Relaxed structures: SrPd2As2

In SrPd2As2, every Pd atom was replaced by Rh, Ir or Au. Each began in the structure of SrPd2As2, and the atoms and the lattice relaxed within its symmetry.

SrPd2As2 (I4/mmm), relaxed in r2SCAN (VASP):
{"group": "I4/mmm", "cell": {"a": 4.395, "c": 10.319}, "sites": [["As", "4e", 0, 0, 0.3762], ["Pd", "4d", 0, 0.5, 0.25], ["Sr", "2a", 0, 0, 0]]}

SrPd2As2 (I4/mmm), relaxed in OFR2 (VASP):
{"group": "I4/mmm", "cell": {"a": 4.365, "c": 10.273}, "sites": [["As", "4e", 0, 0, 0.376], ["Pd", "4d", 0, 0.5, 0.25], ["Sr", "2a", 0, 0, 0]]}

SrPd2As2 (I4/mmm), relaxed in SCAN (VASP):
{"group": "I4/mmm", "cell": {"a": 4.387, "c": 10.237}, "sites": [["As", "4e", 0, 0, 0.3724], ["Pd", "4d", 0, 0.5, 0.25], ["Sr", "2a", 0, 0, 0]]}

SrPd2As2 (I4/mmm), relaxed in BLYP (SIESTA):
{"group": "I4/mmm", "cell": {"a": 4.585, "c": 10.561}, "sites": [["As", "4e", 0, 0, 0.3738], ["Pd", "4d", 0, 0.5, 0.25], ["Sr", "2a", 0, 0, 0]]}

SrRh2As2 (I4/mmm), relaxed in OFR2 (VASP):
{"group": "I4/mmm", "cell": {"a": 4.021, "c": 12.058}, "sites": [["As", "4e", 0, 0, 0.3653], ["Rh", "4d", 0, 0.5, 0.25], ["Sr", "2a", 0, 0, 0]]}

SrRh2As2 (I4/mmm), relaxed in BLYP (SIESTA):
{"group": "I4/mmm", "cell": {"a": 4.26, "c": 12.062}, "sites": [["As", "4e", 0, 0, 0.3632], ["Rh", "4d", 0, 0.5, 0.25], ["Sr", "2a", 0, 0, 0]]}

SrIr2As2 (I4/mmm), relaxed in OFR2 (VASP):
{"group": "I4/mmm", "cell": {"a": 4.044, "c": 12.124}, "sites": [["As", "4e", 0, 0, 0.3658], ["Ir", "4d", 0, 0.5, 0.25], ["Sr", "2a", 0, 0, 0]]}

SrIr2As2 (I4/mmm), relaxed in SCAN (VASP):
{"group": "I4/mmm", "cell": {"a": 4.026, "c": 12.15}, "sites": [["As", "4e", 0, 0, 0.3629], ["Ir", "4d", 0, 0.5, 0.25], ["Sr", "2a", 0, 0, 0]]}

SrIr2As2 (I4/mmm), relaxed in BLYP (SIESTA):
{"group": "I4/mmm", "cell": {"a": 4.184, "c": 12.498}, "sites": [["As", "4e", 0, 0, 0.3656], ["Ir", "4d", 0, 0.5, 0.25], ["Sr", "2a", 0, 0, 0]]}

SrAu2As2 (I4/mmm), unstable to distortion according to a learned potential, relaxed in PBEsol (VASP):
{"group": "I4/mmm", "cell": {"a": 4.33, "c": 11.49}, "sites": [["As", "4e", 0, 0, 0.3864], ["Au", "4d", 0, 0.5, 0.25], ["Sr", "2a", 0, 0, 0]]}

SrAu2As2 (I4/mmm), unstable to distortion according to a learned potential, relaxed in OFR2 (VASP):
{"group": "I4/mmm", "cell": {"a": 4.339, "c": 11.519}, "sites": [["As", "4e", 0, 0, 0.3872], ["Au", "4d", 0, 0.5, 0.25], ["Sr", "2a", 0, 0, 0]]}

SrAu2As2 (I4/mmm), unstable to distortion according to a learned potential, relaxed in BLYP (SIESTA):
{"group": "I4/mmm", "cell": {"a": 4.596, "c": 11.757}, "sites": [["As", "4e", 0, 0, 0.388], ["Au", "4d", 0, 0.5, 0.25], ["Sr", "2a", 0, 0, 0]]}

SrAu2As2 (I4/mmm), held on the lattice of SrPd2As2, relaxed in r2SCAN (VASP):
{"group": "I4/mmm", "cell": {"a": 4.395, "c": 10.319}, "sites": [["As", "4e", 0, 0, 0.3844], ["Au", "4d", 0, 0.5, 0.25], ["Sr", "2a", 0, 0, 0]]}

SrAu2As2 (I4/mmm), held on the lattice of SrPd2As2, relaxed in PBEsol (VASP):
{"group": "I4/mmm", "cell": {"a": 4.36, "c": 10.223}, "sites": [["As", "4e", 0, 0, 0.3834], ["Au", "4d", 0, 0.5, 0.25], ["Sr", "2a", 0, 0, 0]]}

SrAu2As2 (I4/mmm), held on the lattice of SrPd2As2, relaxed in OFR2 (VASP):
{"group": "I4/mmm", "cell": {"a": 4.365, "c": 10.273}, "sites": [["As", "4e", 0, 0, 0.3842], ["Au", "4d", 0, 0.5, 0.25], ["Sr", "2a", 0, 0, 0]]}

SrAu2As2 (I4/mmm), held on the lattice of SrPd2As2, relaxed in BLYP (SIESTA):
{"group": "I4/mmm", "cell": {"a": 4.585, "c": 10.561}, "sites": [["As", "4e", 0, 0, 0.3832], ["Au", "4d", 0, 0.5, 0.25], ["Sr", "2a", 0, 0, 0]]}
